Relaxed structures: CaSi2

One point defect at a time was put into CaSi2: Si vacancy (site 1 of 2); Ca vacancy; H interstitial. The perfect cell has 24 atoms. Its lattice was held, and the atoms relaxed.

A neutral Si vacancy (site 1 of 2) in CaSi2 (R-3m), 24-atom cell, relaxed in PBEsol (GPAW):
{"group": "R3m", "cell": {"a": 7.709, "c": 29.935}, "sites": [["Ca", "3a", 0, 0, 0.0739], ["Ca", "3a", 0, 0, 0.9231], ["Ca", "9b", 0.0008, 0.5004, 0.9237], ["Ca", "9b", 0.0012, 0.5006, 0.079], ["Si", "3a", 0, 0, 0.1839], ["Si", "3a", 0, 0, 0.3422], ["Si", "3a", 0, 0, 0.8182], ["Si", "9b", 0.0012, 0.5006, 0.1834], ["Si", "9b", 0.002, 0.501, 0.8175], ["Si", "9b", 0.0137, 0.5069, 0.662], ["Si", "9b", 0.0521, 0.5261, 0.3362]]}

A neutral Ca vacancy in CaSi2 (R-3m), 24-atom cell, relaxed in r2SCAN (VASP):
{"group": "R3m", "cell": {"a": 7.738, "c": 30.383}, "sites": [["Ca", "3a", 0, 0, 0.58], ["Ca", "9b", 0.1673, 0.3346, 0.7524], ["Ca", "9b", 0.1688, 0.3376, 0.9141], ["Si", "3a", 0, 0, 0.1539], ["Si", "3a", 0, 0, 0.3209], ["Si", "3a", 0, 0, 0.6808], ["Si", "3a", 0, 0, 0.8483], ["Si", "9b", 0, 0.5, 0.1525], ["Si", "9b", 0.0006, 0.5003, 0.6823], ["Si", "9b", 0.1676, 0.3352, 0.1797], ["Si", "9b", 0.1679, 0.3358, 0.6509]]}

A neutral Ca vacancy in CaSi2 (R-3m), 24-atom cell, relaxed in PBEsol (GPAW):
{"group": "R3m", "cell": {"a": 7.709, "c": 29.935}, "sites": [["Ca", "3a", 0, 0, 0.58], ["Ca", "9b", 0.1673, 0.3347, 0.7528], ["Ca", "9b", 0.1687, 0.3373, 0.9138], ["Si", "3a", 0, 0, 0.1537], ["Si", "3a", 0, 0, 0.3203], ["Si", "3a", 0, 0, 0.6814], ["Si", "3a", 0, 0, 0.8481], ["Si", "9b", 0.0012, 0.5006, 0.1517], ["Si", "9b", 0.1667, 0.3333, 0.0164], ["Si", "9b", 0.1677, 0.3355, 0.1801], ["Si", "9b", 0.1681, 0.3362, 0.6505]]}

A neutral H interstitial in CaSi2 (R-3m), 24-atom cell, relaxed in r2SCAN (VASP):
{"group": "R3m", "cell": {"a": 7.738, "c": 30.383}, "sites": [["Ca", "3a", 0, 0, 0.0805], ["Ca", "3a", 0, 0, 0.9258], ["Ca", "9b", 0.0022, 0.5011, 0.9221], ["Ca", "9b", 0.0057, 0.5029, 0.0805], ["H", "3a", 0, 0, 0.7725], ["Si", "3a", 0, 0, 0.184], ["Si", "3a", 0, 0, 0.3475], ["Si", "3a", 0, 0, 0.6546], ["Si", "3a", 0, 0, 0.8253], ["Si", "9b", 0.0014, 0.5007, 0.3482], ["Si", "9b", 0.0023, 0.5012, 0.8186], ["Si", "9b", 0.0038, 0.5019, 0.1837], ["Si", "9b", 0.1668, 0.3336, 0.9892]]}

A neutral H interstitial in CaSi2 (R-3m), 24-atom cell, relaxed in PBEsol (GPAW):
{"group": "R3m", "cell": {"a": 7.709, "c": 29.935}, "sites": [["Ca", "3a", 0, 0, 0.0803], ["Ca", "3a", 0, 0, 0.9257], ["Ca", "9b", 0.0023, 0.5011, 0.9225], ["Ca", "9b", 0.0056, 0.5028, 0.0805], ["H", "3a", 0, 0, 0.7702], ["Si", "3a", 0, 0, 0.1847], ["Si", "3a", 0, 0, 0.3477], ["Si", "3a", 0, 0, 0.6544], ["Si", "3a", 0, 0, 0.8247], ["Si", "9b", 0, 0.5, 0.6558], ["Si", "9b", 0.0016, 0.5008, 0.3486], ["Si", "9b", 0.0024, 0.5012, 0.8181], ["Si", "9b", 0.0043, 0.5022, 0.1843]]}
